Relaxed structures: Na2FeCdAs2

In Na2FeCdAs2, the spins of the Fe atoms were started parallel, alternating in sign from one plane of Fe to the next, or absent. The atoms, the lattice and the sizes of the moments relaxed in each state.

Na2FeCdAs2 (P-4m2), spins ferromagnetic, relaxed in PBEsol (VASP):
{"group": "P-4m2", "cell": {"a": 4.148, "c": 7.209}, "sites": [["As", "2g", 0, 0.5, 0.2238], ["Cd", "1a", 0, 0, 0], ["Fe", "1b", 0.5, 0.5, 0], ["Na", "2g", 0, 0.5, 0.6466]]}

Na2FeCdAs2 (P-4m2), spins alternating (001) planes, relaxed in PBEsol (VASP):
{"group": "P-4m2", "cell": {"a": 4.151, "c": 7.195}, "sites": [["As", "2g", 0, 0.5, 0.7768], ["Cd", "1a", 0, 0, 0], ["Fe", "1b", 0.5, 0.5, 0], ["Na", "2g", 0, 0.5, 0.3534]]}

Na2FeCdAs2 (started in P-4m2), spins alternating (100) planes, relaxed in PBEsol (VASP):
{"group": "Pmm2", "cell": {"a": 4.147, "b": 4.188, "c": 7.147}, "sites": [["As", "1b", 0, 0.5, 0.7775], ["As", "1c", 0.5, 0, 0.2227], ["Cd", "1a", 0, 0, 0.9994], ["Fe", "1d", 0.5, 0.5, 0.0016], ["Na", "1b", 0, 0.5, 0.3521], ["Na", "1c", 0.5, 0, 0.6466]]}

Na2FeCdAs2 (P-4m2), spins alternating (110) planes, relaxed in PBEsol (VASP):
{"group": "P-4m2", "cell": {"a": 4.143, "c": 7.215}, "sites": [["As", "2g", 0, 0.5, 0.2223], ["Cd", "1a", 0, 0, 0], ["Fe", "1b", 0.5, 0.5, 0], ["Na", "2g", 0, 0.5, 0.6462]]}

Na2FeCdAs2 (P-4m2), no spin, relaxed in PBEsol (VASP):
{"group": "P-4m2", "cell": {"a": 4.067, "c": 7.177}, "sites": [["As", "2g", 0, 0.5, 0.2195], ["Cd", "1a", 0, 0, 0], ["Fe", "1b", 0.5, 0.5, 0], ["Na", "2g", 0, 0.5, 0.6465]]}
